Relaxed structures: LaCrF6

In LaCrF6, a fraction x of the F atoms was replaced by Cl. Every composition used one cell of 8 atoms with 6 of these sites, and the atoms and the lattice relaxed.

LaCrF6 (Fm-3m), spin-polarized, relaxed in r2SCAN (our DFT code):
{"group": "Fm-3m", "cell": {"a": 8.471}, "sites": [["Cr", "4b", 0, 0, 0.5], ["F", "24e", 0, 0, 0.2749], ["La", "4a", 0, 0, 0]]}

LaCrF6 (Fm-3m), spin-polarized, relaxed in optPBE-vdW (VASP):
{"group": "Fm-3m", "cell": {"a": 8.529}, "sites": [["Cr", "4b", 0, 0, 0.5], ["F", "24e", 0, 0, 0.274], ["La", "4a", 0, 0, 0]]}

LaCrF6 (Fm-3m), spin-polarized, relaxed in r2SCAN+rVV10 (our DFT code):
{"group": "Fm-3m", "cell": {"a": 8.451}, "sites": [["Cr", "4b", 0, 0, 0.5], ["F", "24e", 0, 0, 0.2748], ["La", "4a", 0, 0, 0]]}

LaCrF6 (Fm-3m), spin-polarized, relaxed in PBEsol+U (SIESTA):
{"group": "Fm-3m", "cell": {"a": 8.439}, "sites": [["Cr", "4b", 0, 0, 0.5], ["F", "24e", 0, 0, 0.2731], ["La", "4a", 0, 0, 0]]}

LaCrCl2F4 (I4/mmm), spin-polarized, relaxed in r2SCAN (our DFT code):
{"group": "I4/mmm", "cell": {"a": 5.96, "c": 10.335}, "sites": [["Cl", "4e", 0, 0, 0.2725], ["Cr", "2b", 0, 0, 0.5], ["F", "8h", 0.2259, 0.2259, 0.5], ["La", "2a", 0, 0, 0]]}

LaCrCl2F4 (I4/mmm), spin-polarized, relaxed in optPBE-vdW (VASP):
{"group": "I4/mmm", "cell": {"a": 5.999, "c": 10.375}, "sites": [["Cl", "4e", 0, 0, 0.2725], ["Cr", "2b", 0, 0, 0.5], ["F", "8h", 0.2271, 0.2271, 0.5], ["La", "2a", 0, 0, 0]]}

LaCrCl2F4 (I4/mmm), spin-polarized, relaxed in r2SCAN+rVV10 (our DFT code):
{"group": "I4/mmm", "cell": {"a": 5.943, "c": 10.302}, "sites": [["Cl", "4e", 0, 0, 0.2724], ["Cr", "2b", 0, 0, 0.5], ["F", "8h", 0.226, 0.226, 0.5], ["La", "2a", 0, 0, 0]]}

LaCrCl2F4 (I4/mmm), spin-polarized, relaxed in PBEsol+U (SIESTA):
{"group": "I4/mmm", "cell": {"a": 5.942, "c": 10.236}, "sites": [["Cl", "4e", 0, 0, 0.2715], ["Cr", "2b", 0, 0, 0.5], ["F", "8h", 0.2279, 0.2279, 0.5], ["La", "2a", 0, 0, 0]]}

LaCrCl3F3 (Fmm2), spin-polarized, unstable to distortion according to a learned potential, relaxed in PBEsol (our DFT code):
{"group": "Fmm2", "cell": {"a": 8.284, "b": 10.115, "c": 9.292}, "sites": [["Cl", "4a", 0, 0, 0.2644], ["Cl", "8c", 0, 0.2292, 0.5155], ["Cr", "4a", 0, 0, 0.5088], ["F", "4a", 0, 0, 0.7177], ["F", "8d", 0.2297, 0, 0.5079], ["La", "4a", 0, 0, 0.9624]]}

LaCrCl3F3 (Fmm2), spin-polarized, unstable to distortion according to a learned potential, relaxed in r2SCAN (our DFT code):
{"group": "Fmm2", "cell": {"a": 8.313, "b": 10.244, "c": 9.386}, "sites": [["Cl", "4a", 0, 0, 0.2642], ["Cl", "8c", 0, 0.2294, 0.5158], ["Cr", "4a", 0, 0, 0.5095], ["F", "4a", 0, 0, 0.7162], ["F", "8d", 0.2292, 0, 0.5088], ["La", "4a", 0, 0, 0.961]]}

LaCrCl3F3 (Fmm2), spin-polarized, unstable to distortion according to a learned potential, relaxed in optPBE-vdW (VASP):
{"group": "Fmm2", "cell": {"a": 8.371, "b": 10.275, "c": 9.433}, "sites": [["Cl", "4a", 0, 0, 0.2645], ["Cl", "8c", 0, 0.2296, 0.5166], ["Cr", "4a", 0, 0, 0.5082], ["F", "4a", 0, 0, 0.7177], ["F", "8d", 0.2304, 0, 0.5078], ["La", "4a", 0, 0, 0.9608]]}

LaCrCl3F3 (Fmm2), spin-polarized, unstable to distortion according to a learned potential, relaxed in r2SCAN+rVV10 (our DFT code):
{"group": "Fmm2", "cell": {"a": 8.279, "b": 10.203, "c": 9.358}, "sites": [["Cl", "4a", 0, 0, 0.2637], ["Cl", "8c", 0, 0.2296, 0.5164], ["Cr", "4a", 0, 0, 0.5091], ["F", "4a", 0, 0, 0.7157], ["F", "8d", 0.2294, 0, 0.5093], ["La", "4a", 0, 0, 0.9601]]}

LaCrCl3F3 (Fmm2), spin-polarized, unstable to distortion according to a learned potential, relaxed in PBEsol+U (SIESTA):
{"group": "Fmm2", "cell": {"a": 8.291, "b": 10.106, "c": 9.327}, "sites": [["Cl", "4a", 0, 0, 0.2617], ["Cl", "8c", 0, 0.231, 0.5209], ["Cr", "4a", 0, 0, 0.5071], ["F", "4a", 0, 0, 0.7168], ["F", "8d", 0.2313, 0, 0.5068], ["La", "4a", 0, 0, 0.9589]]}

LaCrCl5F (I4mm), spin-polarized, unstable to distortion according to a learned potential, relaxed in PBEsol (our DFT code):
{"group": "I4mm", "cell": {"a": 7.12, "c": 9.239}, "sites": [["Cl", "2a", 0, 0, 0.738], ["Cl", "8c", 0.2302, 0.2302, 0.487], ["Cr", "2a", 0, 0, 0.4935], ["F", "2a", 0, 0, 0.2821], ["La", "2a", 0, 0, 0.0383]]}

LaCrCl5F (I4mm), spin-polarized, unstable to distortion according to a learned potential, relaxed in r2SCAN (our DFT code):
{"group": "I4mm", "cell": {"a": 7.213, "c": 9.32}, "sites": [["Cl", "2a", 0, 0, 0.7383], ["Cl", "8c", 0.2304, 0.2304, 0.4866], ["Cr", "2a", 0, 0, 0.4927], ["F", "2a", 0, 0, 0.2835], ["La", "2a", 0, 0, 0.039]]}

LaCrCl5F (I4mm), spin-polarized, unstable to distortion according to a learned potential, relaxed in optPBE-vdW (VASP):
{"group": "I4mm", "cell": {"a": 7.231, "c": 9.365}, "sites": [["Cl", "2a", 0, 0, 0.7383], ["Cl", "8c", 0.2307, 0.2307, 0.4864], ["Cr", "2a", 0, 0, 0.4944], ["F", "2a", 0, 0, 0.2821], ["La", "2a", 0, 0, 0.0397]]}

LaCrCl5F (I4mm), spin-polarized, unstable to distortion according to a learned potential, relaxed in r2SCAN+rVV10 (our DFT code):
{"group": "I4mm", "cell": {"a": 7.183, "c": 9.288}, "sites": [["Cl", "2a", 0, 0, 0.7388], ["Cl", "8c", 0.2305, 0.2305, 0.4861], ["Cr", "2a", 0, 0, 0.4932], ["F", "2a", 0, 0, 0.2839], ["La", "2a", 0, 0, 0.0397]]}

LaCrCl5F (I4mm), spin-polarized, unstable to distortion according to a learned potential, relaxed in PBEsol+U (SIESTA):
{"group": "I4mm", "cell": {"a": 7.113, "c": 9.28}, "sites": [["Cl", "2a", 0, 0, 0.7423], ["Cl", "8c", 0.2321, 0.2321, 0.4832], ["Cr", "2a", 0, 0, 0.4968], ["F", "2a", 0, 0, 0.2846], ["La", "2a", 0, 0, 0.0435]]}

LaCrCl6 (Fm-3m), spin-polarized, unstable to distortion according to a learned potential, relaxed in PBEsol (our DFT code):
{"group": "Fm-3m", "cell": {"a": 10.105}, "sites": [["Cl", "24e", 0, 0, 0.2707], ["Cr", "4b", 0, 0, 0.5], ["La", "4a", 0, 0, 0]]}

LaCrCl6 (Fm-3m), spin-polarized, unstable to distortion according to a learned potential, relaxed in r2SCAN (our DFT code):
{"group": "Fm-3m", "cell": {"a": 10.237}, "sites": [["Cl", "24e", 0, 0, 0.2706], ["Cr", "4b", 0, 0, 0.5], ["La", "4a", 0, 0, 0]]}

LaCrCl6 (Fm-3m), spin-polarized, unstable to distortion according to a learned potential, relaxed in optPBE-vdW (VASP):
{"group": "Fm-3m", "cell": {"a": 10.26}, "sites": [["Cl", "24e", 0, 0, 0.2702], ["Cr", "4b", 0, 0, 0.5], ["La", "4a", 0, 0, 0]]}

LaCrCl6 (Fm-3m), spin-polarized, unstable to distortion according to a learned potential, relaxed in r2SCAN+rVV10 (our DFT code):
{"group": "Fm-3m", "cell": {"a": 10.197}, "sites": [["Cl", "24e", 0, 0, 0.2705], ["Cr", "4b", 0, 0, 0.5], ["La", "4a", 0, 0, 0]]}

LaCrCl6 (Fm-3m), spin-polarized, unstable to distortion according to a learned potential, relaxed in PBEsol+U (SIESTA):
{"group": "Fm-3m", "cell": {"a": 10.122}, "sites": [["Cl", "24e", 0, 0, 0.2694], ["Cr", "4b", 0, 0, 0.5], ["La", "4a", 0, 0, 0]]}
